Relaxed structures: K2SnCl6

The crystal structure of K2SnCl6 was changed from Fm-3m to P4/mnc or P21/c. The composition was held, and the atoms and the lattice relaxed within each structure's symmetry.

K2SnCl6 (P4/mnc), unstable to distortion according to a learned potential, relaxed in PBEsol (Quantum ESPRESSO):
{"group": "P4/mnc", "cell": {"a": 6.935, "c": 10.282}, "sites": [["Cl", "4e", 0, 0, 0.2387], ["Cl", "8h", 0.197, 0.7081, 0], ["K", "4d", 0, 0.5, 0.25], ["Sn", "2a", 0, 0, 0]]}
